Computed properties of NaRhCl6 (R-3)

This crystal was built from NaRhF6 (R-3) by replacing F by Cl.

Method
r2SCAN: meta-GGA DFT (VASP), gave the structure
PBEsol: plane-wave DFT (Quantum ESPRESSO), relaxed for itself
SevenNet-l3i5: machine-learned potential, relaxed for itself

Computing times, on virtual CPUs of a shared Intel Xeon server
Method | k-points | One run
r2SCAN (VASP) | 8×8×8 | not given
r2SCAN (GPAW) | 8×8×8 | 7.1 min on 8 CPUs
PBEsol (Quantum ESPRESSO) | 8×8×8 | not given
mBEEF (VASP) | 8×8×8 | not given
SevenNet-l3i5 | n/a | under 1 s on 1 CPU
PBEsol+DMFT (w2dynamics) | 8×8×8 | not given
One run is the wall time to compute the 8-atom cell from scratch, at fixed geometry with those k-points, plus any analysis of its bands, orbitals and charges, which differs between methods. DMFT's k-points and times are for primitive cells, which can have fewer atoms, and one run covers its bands and all the iterations of its loop.

The density of states is a broadened average over interpolated bands, and can be 20% or more from the value at the Fermi level itself.

Properties
Property | Method and value
Formation energy (eV/atom) | r2SCAN gives −0.835, PBEsol gives −0.738, SevenNet-l3i5 gives −0.718
Volume per atom (Å³) | r2SCAN gives 23.08, PBEsol gives 22.50, SevenNet-l3i5 gives 26.70
Bulk modulus (GPa) | SevenNet-l3i5 gives 10
Density of states at E_F (states/eV per atom) | r2SCAN gives 0.96, PBEsol gives 0.89

It has no band gap in r2SCAN, and the states at the Fermi level are mainly Cl p and Rh d. The hybrid HSE06 in the program VASP has no result, as it failed a test of convergence. Dynamical mean-field theory (PBEsol+DMFT in w2dynamics; U = 4.5 eV and J = 0.67 eV on Rh d; a static U of 4 eV on Cl p) describes the paramagnet at 600 K. Such results depend on U and J, and some true Mott insulators stay metals. The paramagnet is a Fermi liquid. It has a mass enhancement of 1.1 and no large unscreened d moment.

Stability
At 0 K, SevenNet-l3i5 finds no imaginary vibration in a supercell of 64 atoms.

Structure
The crystal is trigonal (R-3). Its primitive cell in fractional coordinates:
a, b, c = 6.543, 6.543, 6.543 Å; α, β, γ = 57.06°, 57.06°, 57.06°
Cl 0.9045 0.2988 0.5338
Cl 0.0955 0.7012 0.4662
Cl 0.2988 0.5338 0.9045
Cl 0.7012 0.4662 0.0955
Cl 0.5338 0.9045 0.2988
Cl 0.4662 0.0955 0.7012
Na 0 0 0
Rh 0.5 0.5 0.5